Relaxed structures: Hf2ZrS4Te2

In Hf2ZrS4Te2, every Zr atom was replaced by V, Sn or Pt. Each began in the structure of Hf2ZrS4Te2, and the atoms and the lattice relaxed within its symmetry.

Hf2ZrS4Te2 (P3m1), relaxed in rev-vdW-DF2 (VASP):
{"group": "P3m1", "cell": {"a": 3.71, "c": 18.559}, "sites": [["Hf", "1a", 0, 0, 0.0196], ["Hf", "1a", 0, 0, 0.3257], ["S", "1b", "1/3", "2/3", 0.0914], ["S", "1b", "1/3", "2/3", 0.402], ["S", "1b", "1/3", "2/3", 0.7501], ["S", "1c", "2/3", "1/3", 0.2497], ["Te", "1c", "2/3", "1/3", 0.57], ["Te", "1c", "2/3", "1/3", 0.9153], ["Zr", "1a", 0, 0, 0.6762]]}

Hf2ZrS4Te2 (P3m1), relaxed in vdW-DF3-opt1 (Quantum ESPRESSO):
{"group": "P3m1", "cell": {"a": 3.692, "c": 18.45}, "sites": [["Hf", "1a", 0, 0, 0.0194], ["Hf", "1a", 0, 0, 0.3257], ["S", "1b", "1/3", "2/3", 0.0916], ["S", "1b", "1/3", "2/3", 0.4024], ["S", "1b", "1/3", "2/3", 0.7507], ["S", "1c", "2/3", "1/3", 0.2493], ["Te", "1c", "2/3", "1/3", 0.5698], ["Te", "1c", "2/3", "1/3", 0.9148], ["Zr", "1a", 0, 0, 0.6764]]}

Hf2VS4Te2 (P3m1), spin-polarized, relaxed in rev-vdW-DF2 (VASP):
{"group": "P3m1", "cell": {"a": 3.611, "c": 18.367}, "sites": [["Hf", "1a", 0, 0, 0.0148], ["Hf", "1a", 0, 0, 0.3282], ["S", "1b", "1/3", "2/3", 0.0903], ["S", "1b", "1/3", "2/3", 0.4077], ["S", "1b", "1/3", "2/3", 0.7417], ["S", "1c", "2/3", "1/3", 0.2488], ["Te", "1c", "2/3", "1/3", 0.581], ["Te", "1c", "2/3", "1/3", 0.9065], ["V", "1a", 0, 0, 0.6809]]}

Hf2SnS4Te2 (P3m1), relaxed in rev-vdW-DF2 (VASP):
{"group": "P3m1", "cell": {"a": 3.737, "c": 18.716}, "sites": [["Hf", "1a", 0, 0, 0.0207], ["Hf", "1a", 0, 0, 0.323], ["S", "1b", "1/3", "2/3", 0.0912], ["S", "1b", "1/3", "2/3", 0.3981], ["S", "1b", "1/3", "2/3", 0.755], ["S", "1c", "2/3", "1/3", 0.2485], ["Sn", "1a", 0, 0, 0.676], ["Te", "1c", "2/3", "1/3", 0.5696], ["Te", "1c", "2/3", "1/3", 0.9179]]}

Hf2PtS4Te2 (P3m1), relaxed in rev-vdW-DF2 (VASP):
{"group": "P3m1", "cell": {"a": 3.719, "c": 17.646}, "sites": [["Hf", "1a", 0, 0, 0.011], ["Hf", "1a", 0, 0, 0.3324], ["Pt", "1a", 0, 0, 0.6729], ["S", "1b", "1/3", "2/3", 0.0864], ["S", "1b", "1/3", "2/3", 0.4132], ["S", "1b", "1/3", "2/3", 0.7422], ["S", "1c", "2/3", "1/3", 0.253], ["Te", "1c", "2/3", "1/3", 0.5876], ["Te", "1c", "2/3", "1/3", 0.9014]]}

Hf2PtS4Te2 (P3m1), relaxed in vdW-DF3-opt1 (Quantum ESPRESSO):
{"group": "P3m1", "cell": {"a": 3.706, "c": 17.467}, "sites": [["Hf", "1a", 0, 0, 0.0102], ["Hf", "1a", 0, 0, 0.3323], ["Pt", "1a", 0, 0, 0.6746], ["S", "1b", "1/3", "2/3", 0.0861], ["S", "1b", "1/3", "2/3", 0.4139], ["S", "1b", "1/3", "2/3", 0.7437], ["S", "1c", "2/3", "1/3", 0.2524], ["Te", "1c", "2/3", "1/3", 0.5868], ["Te", "1c", "2/3", "1/3", 0.9]]}

Hf2PtS4Te2 (P3m1), held on the lattice of Hf2ZrS4Te2, relaxed in r2SCAN+D3(BJ) (VASP):
{"group": "P3m1", "cell": {"a": 3.733, "c": 18.638}, "sites": [["Hf", "1a", 0, 0, 0.0112], ["Hf", "1a", 0, 0, 0.3317], ["Pt", "1a", 0, 0, 0.6718], ["S", "1b", "1/3", "2/3", 0.0818], ["S", "1b", "1/3", "2/3", 0.407], ["S", "1b", "1/3", "2/3", 0.737], ["S", "1c", "2/3", "1/3", 0.2576], ["Te", "1c", "2/3", "1/3", 0.5931], ["Te", "1c", "2/3", "1/3", 0.909]]}

Hf2PtS4Te2 (P3m1), held on the lattice of Hf2ZrS4Te2, relaxed in rev-vdW-DF2 (VASP):
{"group": "P3m1", "cell": {"a": 3.71, "c": 18.558}, "sites": [["Hf", "1a", 0, 0, 0.0115], ["Hf", "1a", 0, 0, 0.332], ["Pt", "1a", 0, 0, 0.6721], ["S", "1b", "1/3", "2/3", 0.0837], ["S", "1b", "1/3", "2/3", 0.4092], ["S", "1b", "1/3", "2/3", 0.7387], ["S", "1c", "2/3", "1/3", 0.2559], ["Te", "1c", "2/3", "1/3", 0.5904], ["Te", "1c", "2/3", "1/3", 0.9065]]}
